Ta2NbCo2Cu (I4/mmm)

This crystal was derived from Ti3Co2Cu (P4/mmm) by replacing Ti by Ta, then replacing 33.3% of the Ta by Nb in an ordered pattern.

r2SCAN: meta-GGA DFT (our DFT code), gave the structure
HSE06: hybrid DFT (our DFT code), relaxed for itself
PBEsol: plane-wave DFT (our DFT code), relaxed for itself
MACE-MPA-0: machine-learned potential, relaxed for itself

Computing times, on virtual CPUs of a shared AMD EPYC server
Method | k-points | One run
r2SCAN (our DFT code) | 9×9×9 | 2.1 min on 1 CPU
r2SCAN (VASP) | 9×9×9 | not given
PBEsol (our DFT code) | 9×9×9 | 92 s on 1 CPU
r2SCAN (our DFT code, second run) | 9×9×9 | 86 s on 1 CPU
HSE12s (our DFT code) | 9×9×9 | 2.5 min on 16 CPUs
HSE06 (our DFT code) | 9×9×9 | 84 s on 16 CPUs
MACE-MPA-0 | n/a | under 1 s on 1 CPU
One run is the wall time to compute the 12-atom cell from scratch, at fixed geometry with those k-points, plus any analysis of its bands, orbitals and charges, which differs between methods.

The properties listed below are for a state with no moment on Co. HSE06 tends to make a metal's bands too wide and its moments too large, so a GGA is often nearer to measurement. The density of states is a broadened average over interpolated bands, and can be 20% or more from the value at the Fermi level itself. The k-mesh alone can make changes of about 3% in the density of states, so its trend here is hardly resolved.

data_Ta2NbCo2Cu
_symmetry_space_group_name_H-M 'I4/mmm'
_symmetry_Int_Tables_number 139
_cell_length_a 3.917
_cell_length_b 3.917
_cell_length_c 22.171
_cell_angle_alpha 90
_cell_angle_beta 90
_cell_angle_gamma 90
loop_
_atom_site_label
_atom_site_fract_x
_atom_site_fract_y
_atom_site_fract_z
Ta1 0 0 0
Ta2 0 0 0.5
Nb1 0 0 0.1634
Ta3 0 0 0.3407
Co1 0 0.5 0.0808
Cu1 0 0.5 0.25

Property | r2SCAN | HSE06 | PBEsol | MACE-MPA-0
Formation energy (eV/atom) | 0.054 | 0.211 | −0.046 | −0.046
Volume per atom (Å³) | 14.17 | 14.24 | 13.95 | 14.46
Bulk modulus (GPa) | n/a | n/a | n/a | 176
Density of states within 0.4 eV of E_F (states/eV per atom) | 0.96 | 0.60 | 1.01 | n/a

It has no band gap in r2SCAN, and the states at the Fermi level are mainly Ta d and Co d. It has none in HSE12s or HSE06 either.

At 0 K, PBEsol finds no imaginary vibration at the zone centre. In r2SCAN it is unstable against its elements.